Relaxed structures: MgTi4O8

In MgTi4O8, every Ti atom was replaced by Cr, Ni or Zr. Each began in the structure of MgTi4O8, and the atoms and the lattice relaxed within its symmetry.

MgCr4O8 (R-3m), spin-polarized, relaxed in PBEsol (VASP):
{"group": "R-3m", "cell": {"a": 5.813, "c": 13.963}, "sites": [["Cr", "3b", 0, 0, 0.5], ["Cr", "9e", 0, 0.5, 0], ["Mg", "3a", 0, 0, 0], ["O", "6c", 0, 0, 0.2673], ["O", "18h", 0.0274, 0.5137, 0.2563]]}

MgNi4O8 (R-3m), spin-polarized, relaxed in PBEsol (VASP):
{"group": "R-3m", "cell": {"a": 5.679, "c": 14.178}, "sites": [["Mg", "3a", 0, 0, 0], ["Ni", "3b", 0, 0, 0.5], ["Ni", "9e", 0, 0.5, 0], ["O", "6c", 0, 0, 0.267], ["O", "18h", 0.0295, 0.5148, 0.2619]]}

MgZr4O8 (R-3m), held on the lattice of MgTi4O8, relaxed in PBEsol (VASP):
{"group": "R-3m", "cell": {"a": 5.956, "c": 14.074}, "sites": [["Mg", "3a", 0, 0, 0], ["O", "6c", 0, 0, 0.2544], ["O", "18h", 0.0078, 0.5039, 0.7483], ["Zr", "3b", 0, 0, 0.5], ["Zr", "9e", 0, 0.5, 0]]}
